Relaxed structures: Mg2CrTaN4

In Mg2CrTaN4, every Cr atom was replaced by V or Fe. Each began in the structure of Mg2CrTaN4, and the atoms and the lattice relaxed within its symmetry.

Mg2CrTaN4 (P2/m), spin-polarized, relaxed in PBEsol (VASP):
{"group": "P2/m", "cell": {"a": 5.15, "b": 3.022, "c": 5.325, "beta": 108.83}, "sites": [["Cr", "1f", 0, 0.5, 0.5], ["Mg", "1a", 0, 0, 0], ["Mg", "1e", 0.5, 0.5, 0], ["N", "2m", 0.2435, 0, 0.7339], ["N", "2n", 0.2549, 0.5, 0.2652], ["Ta", "1g", 0.5, 0, 0.5]]}

Mg2VTaN4 (P2/m), spin-polarized, relaxed in PBEsol (VASP):
{"group": "P2/m", "cell": {"a": 5.155, "b": 2.994, "c": 5.352, "beta": 108.87}, "sites": [["Mg", "1a", 0, 0, 0], ["Mg", "1e", 0.5, 0.5, 0], ["N", "2m", 0.2417, 0, 0.7346], ["N", "2n", 0.252, 0.5, 0.2611], ["Ta", "1g", 0.5, 0, 0.5], ["V", "1f", 0, 0.5, 0.5]]}
